Relaxed structures: Zr3TiO8

Hydrostatic pressure was applied to Zr3TiO8. The atoms and the lattice relaxed at each pressure.

Zr3TiO8 (Amm2), unstable to distortion according to a learned potential, relaxed in r2SCAN (VASP):
{"group": "Amm2", "cell": {"a": 3.559, "b": 7.085, "c": 10.457}, "sites": [["O", "2a", 0, 0, 0.0985], ["O", "2a", 0, 0, 0.3446], ["O", "2a", 0, 0, 0.5831], ["O", "2a", 0, 0, 0.8486], ["O", "4e", 0.5, 0.2384, 0.4093], ["O", "4e", 0.5, 0.2442, 0.6536], ["Ti", "2b", 0.5, 0, 0.4995], ["Zr", "2b", 0.5, 0, 0.0005], ["Zr", "4d", 0, 0.247, 0.2497]]}

Zr3TiO8 (Amm2), at 4 GPa, relaxed in r2SCAN (VASP):
{"group": "Amm2", "cell": {"a": 3.54, "b": 7.051, "c": 10.337}, "sites": [["O", "2a", 0, 0, 0.1007], ["O", "2a", 0, 0, 0.3474], ["O", "2a", 0, 0, 0.5854], ["O", "2a", 0, 0, 0.8504], ["O", "4e", 0.5, 0.2388, 0.407], ["O", "4e", 0.5, 0.2433, 0.6513], ["Ti", "2b", 0.5, 0, 0.4995], ["Zr", "2b", 0.5, 0, 0.0004], ["Zr", "4d", 0, 0.2471, 0.2498]]}

Zr3TiO8 (Amm2), at 4 GPa, relaxed in PBEsol (Quantum ESPRESSO):
{"group": "Amm2", "cell": {"a": 3.52, "b": 7.023, "c": 10.245}, "sites": [["O", "2a", 0, 0, 0.1024], ["O", "2a", 0, 0, 0.3494], ["O", "2a", 0, 0, 0.5867], ["O", "2a", 0, 0, 0.8516], ["O", "4e", 0.5, 0.2391, 0.4054], ["O", "4e", 0.5, 0.2432, 0.6497], ["Ti", "2b", 0.5, 0, 0.4993], ["Zr", "2b", 0.5, 0, 0.0003], ["Zr", "4d", 0, 0.247, 0.25]]}

Zr3TiO8 (Amm2), at 8 GPa, relaxed in r2SCAN (VASP):
{"group": "Amm2", "cell": {"a": 3.522, "b": 7.02, "c": 10.238}, "sites": [["O", "2a", 0, 0, 0.1026], ["O", "2a", 0, 0, 0.3497], ["O", "2a", 0, 0, 0.5873], ["O", "2a", 0, 0, 0.8519], ["O", "4e", 0.5, 0.2392, 0.405], ["O", "4e", 0.5, 0.2426, 0.6494], ["Ti", "2b", 0.5, 0, 0.4996], ["Zr", "2b", 0.5, 0, 0.0003], ["Zr", "4d", 0, 0.2472, 0.2499]]}

Zr3TiO8 (Amm2), at 8 GPa, relaxed in PBEsol (Quantum ESPRESSO):
{"group": "Amm2", "cell": {"a": 3.503, "b": 6.99, "c": 10.148}, "sites": [["O", "2a", 0, 0, 0.1042], ["O", "2a", 0, 0, 0.3518], ["O", "2a", 0, 0, 0.5887], ["O", "2a", 0, 0, 0.8532], ["O", "4e", 0.5, 0.2395, 0.4034], ["O", "4e", 0.5, 0.2425, 0.6478], ["Ti", "2b", 0.5, 0, 0.4995], ["Zr", "2b", 0.5, 0, 0.0002], ["Zr", "4d", 0, 0.2472, 0.25]]}

Zr3TiO8 (Amm2), at 12 GPa, relaxed in r2SCAN (VASP):
{"group": "Amm2", "cell": {"a": 3.506, "b": 6.99, "c": 10.151}, "sites": [["O", "2a", 0, 0, 0.1042], ["O", "2a", 0, 0, 0.3519], ["O", "2a", 0, 0, 0.5891], ["O", "2a", 0, 0, 0.8533], ["O", "4e", 0.5, 0.2395, 0.4032], ["O", "4e", 0.5, 0.2421, 0.6476], ["Ti", "2b", 0.5, 0, 0.4997], ["Zr", "2b", 0.5, 0, 0.0001], ["Zr", "4d", 0, 0.2473, 0.25]]}

Zr3TiO8 (Amm2), at 12 GPa, relaxed in PBEsol (Quantum ESPRESSO):
{"group": "Amm2", "cell": {"a": 3.487, "b": 6.958, "c": 10.066}, "sites": [["O", "2a", 0, 0, 0.1058], ["O", "2a", 0, 0, 0.3539], ["O", "2a", 0, 0, 0.5905], ["O", "2a", 0, 0, 0.8546], ["O", "4e", 0.5, 0.2397, 0.4017], ["O", "4e", 0.5, 0.2419, 0.646], ["Ti", "2b", 0.5, 0, 0.4997], ["Zr", "2b", 0.5, 0, 0.0001], ["Zr", "4d", 0, 0.2473, 0.2501]]}
